Nb4PtZn (C2/m)

Nb4PtZn was modelled from Zr4PtZn (C2/m; itself made from CuZr2 by substitution) by replacing Zr by Nb.

How was it computed?
Structure relaxed by LDA in the program Quantum ESPRESSO.

Computing times, on virtual CPUs of a shared server
Method | k-points | One run
LDA (Quantum ESPRESSO) | 10×10×6 | 1.9 min on 8 CPUs
One run is the wall time to compute the 6-atom cell from scratch, at fixed geometry with those k-points, plus any analysis of its bands, orbitals and charges, which differs between methods.

The cell's proportions changed by 29% as it relaxed. The density of states is a broadened average over interpolated bands, and can be 20% or more from the value at the Fermi level itself.

Where are the atoms?
data_Nb4PtZn
_symmetry_space_group_name_H-M 'C2/m'
_symmetry_Int_Tables_number 12
_cell_length_a 9.651
_cell_length_b 3.678
_cell_length_c 5.763
_cell_angle_alpha 90
_cell_angle_beta 107.24
_cell_angle_gamma 90
loop_
_atom_site_label
_atom_site_fract_x
_atom_site_fract_y
_atom_site_fract_z
Zn1 0 0 0.5
Nb1 0.3363 0 0.1708
Nb2 0.3367 0 0.6621
Pt1 0 0 0

What does the calculation predict?
Method | Formation energy (eV/atom) | Volume per atom (Å³) | Density of states at E_F (states/eV per atom)
LDA | −0.106 | 16.28 | 0.87

It has no band gap in LDA, and the states at the Fermi level are mainly Nb d. The machine-learned potential SevenNet-0 has no result, as it relaxes the crystal to another structure.